Relaxed structures: GaN

Films of GaN with (110) faces were cut to different thicknesses. Each has the bulk's composition, and bare surfaces. The in-plane lattice was held at the bulk's, and all atoms relaxed.

The (110) surface of GaN (F-43m), 8.0 Å film, relaxed in PBEsol (Quantum ESPRESSO):
10
Lattice="4.4984 0 0 0 3.1808 0 0 0 19.3717" pbc="T T F"
N 3.329 0 6.466
Ga 2.427 1.59 6.707
Ga 4.459 0 8.05
N 1.066 1.59 8.08
N 3.341 0 9.686
Ga 2.211 1.59 9.686
Ga 4.459 0 11.321
N 1.066 1.59 11.291
Ga 2.427 1.59 12.665
N 3.329 0 12.906

The (110) surface of GaN (F-43m), 9.6 Å film, relaxed in PBEsol (Quantum ESPRESSO):
12
Lattice="4.4984 0 0 0 3.1808 0 0 0 20.9646" pbc="T T F"
N 3.335 0 6.468
Ga 2.433 1.59 6.71
Ga 4.471 0 8.042
N 1.075 1.59 8.082
N 3.341 0 9.679
Ga 2.213 1.59 9.705
Ga 4.463 0 11.26
N 1.092 1.59 11.286
N 3.325 0 12.882
Ga 2.222 1.59 12.923
Ga 0.184 0 14.254
N 1.086 1.59 14.497
